Cubic MnRu2Zn from first principles

MnRu2Zn was derived from WRu2Zn (Fm-3m) by replacing W by Mn.

The geometry is from r2SCAN (our DFT code, 500 eV cutoff) under symmetry constraints. Values from PBEsol (our DFT code) and the machine-learned potential MACE-MPA-0 follow a separate relaxation.

Computing times, on virtual CPUs of a shared AMD EPYC server
Method | k-points | One run
r2SCAN (our DFT code) | 11×11×11 | 35 s on 1 CPU
PBEsol (our DFT code) | 11×11×11 | 16 s on 1 CPU
r2SCAN+SOC (VASP) | 11×11×11 | not given
SCAN (VASP) | 11×11×11 | not given
MACE-MPA-0 | n/a | under 1 s on 1 CPU
One run is the wall time to compute the 4-atom cell from scratch, at fixed geometry with those k-points, plus any analysis of its bands, orbitals and charges, which differs between methods.

r2SCAN tends to overstate a metal's moments. The formation energy's elemental references include antiferromagnetic fcc Mn. The density of states is a broadened average over interpolated bands, and can be 20% or more from the value at the Fermi level itself. Bulk MnRu2Zn was computed with parallel spins. At its relaxed geometry under PBEsol, the lower of two antiparallel starts ends about 40 meV per magnetic atom lower, so the moment, gap and stability given are not the ground state's. That test may not hold for r2SCAN, which finds much larger moments.

{"space_group": "Fm-3m (No. 225)", "abc_angstrom": [5.971, 5.971, 5.971], "angles": [90, 90, 90], "sites": [["Zn", "4b", 0, 0, 0.5], ["Ru", "8c", 0.25, 0.25, 0.25], ["Mn", "4a", 0, 0, 0]]}

Property | r2SCAN | PBEsol | MACE-MPA-0
Formation energy (eV/atom) | n/a | 0.056 | 0.009
Spin moment per atom (μB) | n/a | 0.51 | n/a
Volume per atom (Å³) | n/a | 12.82 | 13.47
Bulk modulus (GPa) | n/a | 236 | 211
Density of states at E_F (states/eV per atom) | n/a | 1.16 | n/a
Shear modulus (GPa) | n/a | 75 | 88
Debye temperature from elasticity (K) | n/a | 383 | 416
Highest phonon at Γ (cm⁻¹) | n/a | 243 | 226

The hybrid HSE06 in our DFT code has no result, as its electronic state failed the program's own checks. The hybrid HSEsol in our DFT code has no result, as its electronic state failed the program's own checks.

At 0 K, PBEsol finds no imaginary vibration at the zone centre.